Relaxed structures: SnPbPBr

In SnPbPBr, a fraction x of the Br atoms was replaced by Cl. Every composition used one cell of 8 atoms with 2 of these sites, and the atoms and the lattice relaxed.

SnPbPBr (P2/m), relaxed in PBEsol (GPAW):
{"group": "P2/m", "cell": {"a": 7.178, "b": 4.172, "c": 7.699, "beta": 108.33}, "sites": [["Br", "1a", 0, 0, 0], ["Br", "1e", 0.5, 0.5, 0], ["P", "1f", 0, 0.5, 0.5], ["P", "1g", 0.5, 0, 0.5], ["Pb", "2n", 0.264, 0.5, 0.2861], ["Sn", "2m", 0.234, 0, 0.6966]]}
